Relaxed structures: BaCaMg

In BaCaMg, one Ca atom in 12 was replaced by Na, Zr or La. All runs used one cell of 36 atoms, in which the atoms and the lattice relaxed.

Na substituting for Ca in BaCaMg (C2/m), 1 in 12, relaxed in r2SCAN:
{"group": "C2/m", "cell": {"a": 12.265, "b": 21.276, "c": 12.211, "beta": 105.24}, "sites": [["Ba", "4i", 0.0666, 0.5, 0.1847], ["Ba", "4i", 0.0693, 0, 0.6851], ["Ba", "8j", 0.0652, 0.1659, 0.1813], ["Ba", "8j", 0.0698, 0.3332, 0.6834], ["Ca", "2d", 0, 0.5, 0.5], ["Ca", "4g", 0, 0.3333, 0], ["Ca", "4h", 0, 0.1664, 0.5], ["Ca", "4i", 0.2478, 0, 0.2462], ["Ca", "8j", 0.2484, 0.3331, 0.2513], ["Mg", "4e", 0.25, 0.25, 0], ["Mg", "4f", 0.25, 0.25, 0.5], ["Mg", "8j", 0.248, 0.0827, 0.4971], ["Mg", "8j", 0.2495, 0.4174, 0.0025], ["Na", "2a", 0, 0, 0]]}

Na substituting for Ca in BaCaMg (C2/m), 1 in 12, relaxed in PBEsol:
{"group": "C2/m", "cell": {"a": 12.023, "b": 20.716, "c": 12.005, "beta": 105.61}, "sites": [["Ba", "4i", 0.0664, 0.5, 0.1848], ["Ba", "4i", 0.0688, 0, 0.6848], ["Ba", "8j", 0.0648, 0.1662, 0.1817], ["Ba", "8j", 0.0692, 0.3334, 0.6839], ["Ca", "2d", 0, 0.5, 0.5], ["Ca", "4g", 0, 0.3336, 0], ["Ca", "4h", 0, 0.1666, 0.5], ["Ca", "4i", 0.2476, 0, 0.2464], ["Ca", "8j", 0.2487, 0.3332, 0.251], ["Mg", "4e", 0.25, 0.25, 0], ["Mg", "4f", 0.25, 0.25, 0.5], ["Mg", "8j", 0.2483, 0.083, 0.4973], ["Mg", "8j", 0.2495, 0.0827, 0.9974], ["Na", "2a", 0, 0, 0]]}

Na substituting for Ca in BaCaMg (C2/m), 1 in 12, relaxed in HSE06:
{"group": "C2/m", "cell": {"a": 12.335, "b": 21.384, "c": 12.278, "beta": 105.18}, "sites": [["Ba", "4i", 0.0667, 0.5, 0.1844], ["Ba", "4i", 0.0698, 0, 0.6847], ["Ba", "8j", 0.0654, 0.166, 0.181], ["Ba", "8j", 0.0704, 0.3332, 0.6831], ["Ca", "2d", 0, 0.5, 0.5], ["Ca", "4g", 0, 0.3331, 0], ["Ca", "4h", 0, 0.1664, 0.5], ["Ca", "4i", 0.2477, 0, 0.246], ["Ca", "8j", 0.2483, 0.3331, 0.2514], ["Mg", "4e", 0.25, 0.25, 0], ["Mg", "4f", 0.25, 0.25, 0.5], ["Mg", "8j", 0.2478, 0.0827, 0.4969], ["Mg", "8j", 0.2496, 0.4174, 0.0029], ["Na", "2a", 0, 0, 0]]}

Zr substituting for Ca in BaCaMg (C2/m), 1 in 12, relaxed in r2SCAN:
{"group": "C2/m", "cell": {"a": 12.113, "b": 21.197, "c": 12.188, "beta": 105.19}, "sites": [["Ba", "4i", 0.063, 0.5, 0.182], ["Ba", "4i", 0.0661, 0, 0.6882], ["Ba", "8j", 0.0607, 0.1618, 0.1748], ["Ba", "8j", 0.0714, 0.3331, 0.6844], ["Ca", "2d", 0, 0.5, 0.5], ["Ca", "4g", 0, 0.3352, 0], ["Ca", "4h", 0, 0.1666, 0.5], ["Ca", "4i", 0.2357, 0, 0.2388], ["Ca", "8j", 0.2456, 0.3328, 0.2499], ["Mg", "4e", 0.25, 0.25, 0], ["Mg", "4f", 0.25, 0.25, 0.5], ["Mg", "8j", 0.2335, 0.0786, 0.992], ["Mg", "8j", 0.2499, 0.4176, 0.5004], ["Zr", "2a", 0, 0, 0]]}

Zr substituting for Ca in BaCaMg (C2/m), 1 in 12, relaxed in PBEsol:
{"group": "C2/m", "cell": {"a": 11.908, "b": 20.566, "c": 11.96, "beta": 105.41}, "sites": [["Ba", "4i", 0.0637, 0.5, 0.1825], ["Ba", "4i", 0.0651, 0, 0.6892], ["Ba", "8j", 0.0605, 0.1615, 0.1747], ["Ba", "8j", 0.0703, 0.333, 0.6848], ["Ca", "2d", 0, 0.5, 0.5], ["Ca", "4g", 0, 0.3348, 0], ["Ca", "4h", 0, 0.1664, 0.5], ["Ca", "4i", 0.2373, 0, 0.2393], ["Ca", "8j", 0.2459, 0.3326, 0.2501], ["Mg", "4e", 0.25, 0.25, 0], ["Mg", "4f", 0.25, 0.25, 0.5], ["Mg", "8j", 0.2339, 0.0795, 0.9919], ["Mg", "8j", 0.2499, 0.0827, 0.4992], ["Zr", "2a", 0, 0, 0]]}

Zr substituting for Ca in BaCaMg (C2/m), 1 in 12, relaxed in HSE06:
{"group": "C2/m", "cell": {"a": 12.187, "b": 21.329, "c": 12.255, "beta": 105.17}, "sites": [["Ba", "4i", 0.0639, 0.5, 0.1816], ["Ba", "4i", 0.0665, 0, 0.688], ["Ba", "8j", 0.0601, 0.1619, 0.1744], ["Ba", "8j", 0.0725, 0.3332, 0.6842], ["Ca", "2d", 0, 0.5, 0.5], ["Ca", "4g", 0, 0.3357, 0], ["Ca", "4h", 0, 0.1667, 0.5], ["Ca", "4i", 0.2346, 0, 0.2376], ["Ca", "8j", 0.245, 0.3329, 0.2499], ["Mg", "4e", 0.25, 0.25, 0], ["Mg", "4f", 0.25, 0.25, 0.5], ["Mg", "8j", 0.2305, 0.0782, 0.9909], ["Mg", "8j", 0.2498, 0.0824, 0.4992], ["Zr", "2a", 0, 0, 0]]}

La substituting for Ca in BaCaMg (C2/m), 1 in 12, relaxed in r2SCAN:
{"group": "C2/m", "cell": {"a": 12.224, "b": 21.333, "c": 12.233, "beta": 104.83}, "sites": [["Ba", "4i", 0.0638, 0.5, 0.1802], ["Ba", "4i", 0.0684, 0, 0.6837], ["Ba", "8j", 0.0663, 0.1653, 0.1815], ["Ba", "8j", 0.0692, 0.3337, 0.6836], ["Ca", "2d", 0, 0.5, 0.5], ["Ca", "4g", 0, 0.3327, 0], ["Ca", "4h", 0, 0.1671, 0.5], ["Ca", "4i", 0.245, 0, 0.2483], ["Ca", "8j", 0.2488, 0.3332, 0.2493], ["La", "2a", 0, 0, 0], ["Mg", "4e", 0.25, 0.25, 0], ["Mg", "4f", 0.25, 0.25, 0.5], ["Mg", "8j", 0.2493, 0.4163, 0.4993], ["Mg", "8j", 0.2496, 0.0837, 0.9998]]}

La substituting for Ca in BaCaMg (C2/m), 1 in 12, relaxed in PBEsol:
{"group": "C2/m", "cell": {"a": 12.003, "b": 20.708, "c": 12.008, "beta": 105.15}, "sites": [["Ba", "4i", 0.064, 0.5, 0.1808], ["Ba", "4i", 0.0673, 0, 0.684], ["Ba", "8j", 0.0654, 0.1648, 0.1812], ["Ba", "8j", 0.0689, 0.3335, 0.684], ["Ca", "2d", 0, 0.5, 0.5], ["Ca", "4g", 0, 0.3326, 0], ["Ca", "4h", 0, 0.167, 0.5], ["Ca", "4i", 0.2453, 0, 0.2482], ["Ca", "8j", 0.2484, 0.333, 0.2494], ["La", "2a", 0, 0, 0], ["Mg", "4e", 0.25, 0.25, 0], ["Mg", "4f", 0.25, 0.25, 0.5], ["Mg", "8j", 0.2492, 0.0832, 0.9995], ["Mg", "8j", 0.2494, 0.4163, 0.4994]]}

La substituting for Ca in BaCaMg (C2/m), 1 in 12, relaxed in HSE06:
{"group": "C2/m", "cell": {"a": 12.293, "b": 21.446, "c": 12.314, "beta": 104.57}, "sites": [["Ba", "4i", 0.0648, 0.5, 0.1803], ["Ba", "4i", 0.0686, 0, 0.683], ["Ba", "8j", 0.0668, 0.1659, 0.1816], ["Ba", "8j", 0.0695, 0.3338, 0.6832], ["Ca", "2d", 0, 0.5, 0.5], ["Ca", "4g", 0, 0.3335, 0], ["Ca", "4h", 0, 0.1672, 0.5], ["Ca", "4i", 0.2457, 0, 0.2493], ["Ca", "8j", 0.2489, 0.3333, 0.2493], ["La", "2a", 0, 0, 0], ["Mg", "4e", 0.25, 0.25, 0], ["Mg", "4f", 0.25, 0.25, 0.5], ["Mg", "8j", 0.2484, 0.083, 0.9995], ["Mg", "8j", 0.2494, 0.4162, 0.4995]]}
